Crystal record: La5LuIn2N2 (I4/mmm)

This crystal was derived from Sc3InN (Pm-3m) by replacing 83.3% of the Sc by La in an ordered pattern, then replacing Sc by Lu.

We optimised the atoms and lattice with plane-wave r2SCAN in our DFT code, keeping the symmetry. For comparison we relaxed it with the hybrid HSE06 (our DFT code), PBEsol (our DFT code) and the machine-learned potential SevenNet-0.

Computing times, on virtual CPUs of a shared AMD EPYC server
Method | k-points | One run
r2SCAN (our DFT code) | 6×6×6 | 73 s on 1 CPU
PBEsol (our DFT code) | 6×6×6 | 46 s on 1 CPU
SCAN+rVV10 (VASP) | 6×6×6 | not given
r2SCAN+SOC (our DFT code) | 6×6×6 | 2 min on 2 CPUs
HSE06 (our DFT code) | 6×6×6 | 52 s on 8 CPUs
HISS (our DFT code) | 6×6×6 | 60 s on 8 CPUs
SevenNet-0 | n/a | under 1 s on 1 CPU
One run is the wall time to compute the 10-atom cell from scratch, at fixed geometry with those k-points, plus any analysis of its bands, orbitals and charges, which differs between methods.

HSE06 tends to make a metal's bands too wide and its moments too large, so a GGA is often nearer to measurement. The density of states is a broadened average over interpolated bands, and can be 20% or more from the value at the Fermi level itself.

The crystal is tetragonal (I4/mmm). Its primitive cell in POSCAR format:
La5LuIn2N2
1.0
5.1259 0 5.1259
0 4.9519 5.1259
0 -4.9519 5.1259
N La Lu In
2 5 1 2
Direct
0.5 0.2313 0.7687
0.5 0.7687 0.2313
0 0.5 0
0 0 0.5
0.5 0.5 0.5
0.5 0 0.5
0.5 0.5 0
0.5 0 0
0 0 0
0 0.5 0.5

Property | r2SCAN | HSE06 | PBEsol | SevenNet-0
Formation energy (eV/atom) | −1.038 | −0.979 | −0.929 | −0.928
Volume per atom (Å³) | 26.02 | 26.00 | 24.97 | 26.04
Bulk modulus (GPa) | n/a | 74 | 75 | 73
Density of states at E_F (states/eV per atom) | 0.47 | 0.39 | 0.54 | n/a
Shear modulus (GPa) | n/a | 50 | 47 | 24
Debye temperature from elasticity (K) | n/a | 292 | 283 | 207
Highest phonon at Γ (cm⁻¹) | 397 | 397 | 402 | 429

It has no band gap in r2SCAN, and the states at the Fermi level are mainly La d. It has none in HSE06 or HISS either.

At 0 K, r2SCAN finds no imaginary vibration at the zone centre, though SevenNet-0 finds it unstable, with imaginary vibration at the zone centre (down to 25i cm⁻¹).